Trigonal AuPd2CuSn2 from first principles

This crystal was modelled from AuPd2InSn2 (P-3m1; itself made from Pd3AuSn2 by substitution) by replacing In by Cu.

The geometry is from PBEsol (420 eV cutoff) under symmetry constraints. Values from the machine-learned potential PET-MAD-S 1.6 follow a separate relaxation.

Computing times, on virtual CPUs of a shared Intel Xeon (Granite Rapids) server
Method | k-points | One run
PBEsol | 10×10×6 | 60 s on 1 CPU
PET-MAD-S 1.6 | n/a | under 1 s on 1 CPU
One run is the wall time to compute the 6-atom cell from scratch, at fixed geometry with those k-points, plus any analysis of its bands, orbitals and charges, which differs between methods.

An atom moved by 0.9 Å as the cell relaxed, so its bonds may not be those that it was built with. A machine-learned potential finds that this structure, once disturbed, distorts and gains at least 40 meV per atom. PBEsol: This metal's shear constants change too much with the k-mesh or smearing to give. The plasma energy is the unscreened one, from the bands' slopes on the Fermi surface, which was sampled on a fine grid of its own, and not on the k-mesh. It is not the plasmon's energy, which is shifted by transitions between bands. Among metals that have been measured, Drude fits to optical data mostly come within 10% of such values for simple and noble metals. They are up to about 40% lower for transition metals and their compounds, and lower still for strongly correlated ones. The mean over directions is a root mean square. Spin-orbit coupling can matter with Au: in tests on metals with 5d elements, it lowered the plasma energy by 5% typically and 17% at most. The product ρλ of resistivity and mean free path follows from the Fermi surface alone, which was sampled on a fine grid of its own, and not on the k-mesh. It assumes one mean free path λ for all electrons, and gives neither ρ nor λ by itself. The smaller it is, the less resistivity a thin film's or wire's surfaces add. As a guide to real films it is rough: among metals that have been measured, fits to resistivity against thickness match it for some, and are larger for most, at times tenfold. The mean over directions is a harmonic one, and can be far from the value in any one direction: here the values in the basal plane and along c differ by a factor of up to 1.6. Spin-orbit coupling can matter with Au: in tests on W and Pt, it raised ρλ by 10 to 25%.

Formation energy (eV/atom): PBEsol gives −0.279, PET-MAD-S 1.6 gives −0.211
Volume per atom (Å³): PBEsol gives 16.78, PET-MAD-S 1.6 gives 17.20
Drude plasma energy (mean over directions), in eV: PBEsol gives 6.32
Resistivity times mean free path, ρλ (mean over directions), in 10⁻¹⁶ Ω m²: PBEsol gives 12.5

It has no band gap in PBEsol.

At 0 K, PBEsol finds it unstable against strain.

The crystal is trigonal, P-3m1 (No. 164), with a = 4.591 Å, c = 5.514 Å. Its sites are Pd 2d (2/3, 1/3, 0.275); Cu 1a (0, 0, 0); Sn 2d (1/3, 2/3, 0.220); Au 1b (0, 0, 1/2).